Trigonal SrHfC3N6 from first principles

The starting structure is that of Lu2C3N6 (R32), with Lu replaced by equal parts of Sr and Hf in one ordered arrangement.

How was it computed?
PBEsol: plane-wave DFT (VASP), gave the structure
PBE0@PBE: hybrid DFT (GPAW), at the PBEsol geometry
PET-OMAD-S: machine-learned potential, relaxed for itself

Computing times, on virtual CPUs of a shared server
Method | k-points | One run
PBEsol (VASP) | 5×5×5 | not given
r2SCAN (VASP) | 5×5×5 | not given
PBE0@PBE (GPAW) | 3×3×3 | 1.7 min on 4 CPUs
PET-OMAD-S | n/a | under 1 s on 1 CPU
One run is the wall time to compute the 11-atom cell from scratch, at fixed geometry with those k-points, plus any analysis of its bands, orbitals and charges, which differs between methods.

The formation energy's elemental references include diamond-cubic C.

Where are the atoms?
data_SrHfC3N6
_symmetry_space_group_name_H-M 'R3'
_symmetry_Int_Tables_number 146
_cell_length_a 6.474
_cell_length_b 6.474
_cell_length_c 14.486
_cell_angle_alpha 90
_cell_angle_beta 90
_cell_angle_gamma 120
loop_
_atom_site_label
_atom_site_fract_x
_atom_site_fract_y
_atom_site_fract_z
C1 0.4494 0.0183 0.3312
N1 0.4045 0.0663 0.2542
N2 0.3598 0.1888 0.0748
Sr1 0 0 0.1903
Hf1 0 0 0.8291

Sr has 6 N at 2.60 to 2.62 Å; Hf has 6 N at 2.14 to 2.17 Å.

What does the calculation predict?
Band gap (eV): PBEsol gives 3.57, PBE0@PBE gives 5.70
Formation energy (eV/atom): PBEsol gives −0.711, PET-OMAD-S gives −0.711
Volume per atom (Å³): PBEsol gives 15.93, PET-OMAD-S gives 15.93
Bulk modulus (GPa): PET-OMAD-S gives 36
Highest TO phonon at Γ (cm⁻¹): PBEsol gives 2090, PET-OMAD-S gives 2060

In PBEsol the gap is indirect; the valence edge is mainly N p; the conduction edge is mainly Hf d and C p.

What is known of its stability?
At 0 K, PBEsol finds no imaginary vibration at the zone centre.